Relaxed structures: TaW2MoSi8

One point defect at a time was put into TaW2MoSi8: Ta-on-W antisite; C interstitial. The perfect cell has 36 atoms. Its lattice was held, and the atoms relaxed.

TaW2MoSi8 (C2/m), relaxed in r2SCAN:
{"group": "C2/m", "cell": {"a": 9.11, "b": 9.116, "c": 4.554, "beta": 119.95}, "sites": [["Mo", "2d", 0, 0.5, 0.5], ["Si", "4i", 0.1653, 0.5, 0.1614], ["Si", "4i", 0.1693, 0, 0.1717], ["Si", "8j", 0.0827, 0.252, 0.3339], ["Ta", "2c", 0, 0, 0.5], ["W", "4e", 0.25, 0.25, 0]]}

TaW2MoSi8 (C2/m), relaxed in PBEsol:
{"group": "C2/m", "cell": {"a": 9.086, "b": 9.087, "c": 4.554, "beta": 119.91}, "sites": [["Mo", "2d", 0, 0.5, 0.5], ["Si", "4i", 0.1652, 0.5, 0.1687], ["Si", "4i", 0.1691, 0, 0.1667], ["Si", "8j", 0.0828, 0.2519, 0.8318], ["Ta", "2c", 0, 0, 0.5], ["W", "4f", 0.25, 0.25, 0.5]]}

A neutral Ta-on-W antisite in TaW2MoSi8 (C2/m), 36-atom cell, relaxed in r2SCAN:
36
Lattice="6.8498 0 3.9216 0 -9.1157 0 -0.0353 4.5579 -7.8918" pbc="T T T"
Si 1.117 -4.54 -7.211
Mo 3.392 -4.552 -5.925
Si 2.256 -2.295 -5.275
Si 2.263 2.304 -5.256
Si 1.118 -4.56 -4.586
Si 1.104 -0.004 -4.623
Si 5.673 0.001 -4.603
W -0.017 -2.279 -3.951
W 4.533 -2.273 -3.976
W 4.537 2.279 -3.957
W -0.014 2.273 -3.932
Si 3.402 -4.556 -3.322
Si 3.415 0.004 -3.285
Si 2.256 -2.304 -2.652
Si 6.807 -2.261 -2.655
Si 2.264 -6.821 -2.633
Si 6.814 2.257 -2.645
Mo 1.127 -4.564 -1.983
Ta 5.685 -4.558 -1.993
Ta 1.133 -0.006 -1.971
Mo 5.685 0 -1.993
Si 0.001 -6.818 -1.313
Si 4.556 -2.257 -1.341
Si 4.562 2.261 -1.332
Si 3.403 -4.576 -0.697
Si 3.424 0.014 -0.648
W 2.277 -6.837 -0.008
Ta 2.277 -2.279 -0.008
Si 1.131 -4.572 0.631
Si 5.696 -0.001 0.616
Si 5.714 -4.561 0.655
Si 4.554 -6.855 1.297
Si 4.567 -2.254 1.313
Ta 3.422 -4.552 1.955
Si 6.838 -2.304 2.593
Si 5.691 0.003 3.25

A neutral Ta-on-W antisite in TaW2MoSi8 (C2/m), 36-atom cell, relaxed in PBEsol:
36
Lattice="6.842 0 3.9006 0 -9.087 0 -0.021 4.5435 -7.8743" pbc="T T T"
Si 1.129 -4.527 -7.198
Mo 3.403 -4.537 -5.918
Si 2.265 -2.287 -5.267
Si 2.272 2.295 -5.249
Si 1.127 -4.545 -4.579
Si 1.114 -0.004 -4.615
Si 5.682 0.002 -4.604
W 4.54 -2.266 -3.974
W 4.544 2.272 -3.957
W -0.01 -2.272 -3.942
W -0.007 2.266 -3.925
Si 3.406 -4.542 -3.319
Si 3.419 0.004 -3.283
Si 2.262 -2.295 -2.65
Si 6.812 -2.254 -2.661
Si 6.819 2.25 -2.653
Si 2.269 -6.8 -2.631
Mo 1.131 -4.55 -1.981
Ta 5.688 -4.543 -1.999
Ta 1.136 -0.005 -1.97
Mo 5.688 0 -1.999
Si 0.002 -6.797 -1.31
Si 4.556 -2.25 -1.345
Si 4.563 2.254 -1.337
Si 3.405 -4.56 -0.701
Si 3.425 0.013 -0.654
W 2.277 -6.815 -0.012
Ta 2.277 -2.272 -0.012
Si 1.129 -4.557 0.629
Si 5.71 -4.546 0.644
Si 5.693 -0.002 0.606
Si 4.552 -6.833 1.286
Si 4.564 -2.248 1.3
Ta 3.419 -4.539 1.945
Si 6.832 -2.296 2.576
Si 5.687 0.002 3.233

A neutral C interstitial in TaW2MoSi8 (C2/m), 36-atom cell, relaxed in r2SCAN:
{"group": "C2", "cell": {"a": 15.773, "b": 9.116, "c": 7.893, "beta": 119.98}, "sites": [["C", "2b", 0, 0.5437, 0.5], ["Mo", "2a", 0, 0.6668, 0], ["Mo", "4c", 0.1667, 0.1658, 0.6654], ["Si", "4c", 0.0017, 0.1644, 0.3338], ["Si", "4c", 0.0035, 0.6868, 0.6924], ["Si", "4c", 0.083, 0.9185, 0.0005], ["Si", "4c", 0.0831, 0.418, 0.0054], ["Si", "4c", 0.084, 0.9195, 0.6639], ["Si", "4c", 0.0914, 0.3973, 0.6901], ["Si", "4c", 0.1664, 0.6665, 0.3315], ["Si", "4c", 0.1668, 0.1698, 0.3339], ["Si", "4c", 0.1679, 0.1645, 0.0018], ["Si", "4c", 0.169, 0.6655, 0.0031], ["Si", "4c", 0.249, 0.9146, 0.6651], ["Si", "4c", 0.2494, 0.4151, 0.6677], ["Ta", "2a", 0, 0.1672, 0], ["Ta", "4c", 0.1622, 0.6635, 0.6629], ["W", "4c", 0.082, 0.4183, 0.3348], ["W", "4c", 0.0847, 0.918, 0.3334], ["W", "4c", 0.2497, 0.9159, 0.9971]]}

A neutral C interstitial in TaW2MoSi8 (C2/m), 36-atom cell, relaxed in PBEsol:
{"group": "C2", "cell": {"a": 15.749, "b": 9.087, "c": 7.876, "beta": 119.84}, "sites": [["C", "2b", 0, 0.7896, 0.5], ["Mo", "2a", 0, 0.6667, 0], ["Mo", "4c", 0.1667, 0.1677, 0.6681], ["Si", "4c", 0.0016, 0.169, 0.669], ["Si", "4c", 0.0038, 0.6466, 0.3151], ["Si", "4c", 0.0832, 0.4151, 0.1659], ["Si", "4c", 0.0833, 0.915, 0.1608], ["Si", "4c", 0.0839, 0.4136, 0.5038], ["Si", "4c", 0.0911, 0.936, 0.4919], ["Si", "4c", 0.1666, 0.6669, 0.0018], ["Si", "4c", 0.1671, 0.1637, 0], ["Si", "4c", 0.1677, 0.1687, 0.3336], ["Si", "4c", 0.1689, 0.6678, 0.3341], ["Si", "4c", 0.2491, 0.4185, 0.8334], ["Si", "4c", 0.2496, 0.9183, 0.8314], ["Ta", "2a", 0, 0.1661, 0], ["Ta", "4c", 0.1618, 0.6701, 0.6612], ["W", "4c", 0.0818, 0.9148, 0.8285], ["W", "4c", 0.0848, 0.4152, 0.8362], ["W", "4c", 0.2495, 0.4174, 0.5023]]}
